Tetragonal MoSnS4 from first principles

This crystal was built from HfTiS4 (P-4m2; itself made from HfO2 by substitution) by replacing Ti by V, then replacing V by Zr, then replacing Zr by Sn, then replacing Hf by Mo.

PBEsol: plane-wave DFT (VASP), gave the structure

Computing times, on virtual CPUs of a shared server
Method | k-points | One run
PBEsol (VASP) | 9×9×6 | 2 min on 1 CPU
SCAN (VASP) | 9×9×6 | 6.3 min on 1 CPU
One run is the wall time to compute the 6-atom cell from scratch, at fixed geometry with those k-points, plus any analysis of its bands, orbitals and charges, which differs between methods.

A machine-learned potential finds that this structure, once disturbed, distorts and gains at least 117 meV per atom. The density of states is a broadened average over interpolated bands, and can be 20% or more from the value at the Fermi level itself. The formation energy's elemental references include the S8 molecule.

Property | PBEsol
Formation energy (eV/atom) | −0.234
Volume per atom (Å³) | 18.70
Density of states at E_F (states/eV per atom) | 0.80

It has no band gap in PBEsol, and the states at the Fermi level are mainly Mo d and S p. Local-orbital LDA in the program SIESTA disagrees on the formation energy, giving −0.436 eV/atom.

At 0 K, local-orbital LDA in the program SIESTA finds it unstable against strain. The machine-learned potential MACE-MPA-0 relaxes the crystal into a higher symmetry, or very nearly so.

Tetragonal, P-4m2 (No. 115), with a = 4.269 Å, c = 6.154 Å
S 2g (1/2, 0, 0.251), 2g (0, 1/2, 0.189)
Sn 1c (1/2, 1/2, 1/2)
Mo 1a (0, 0, 0)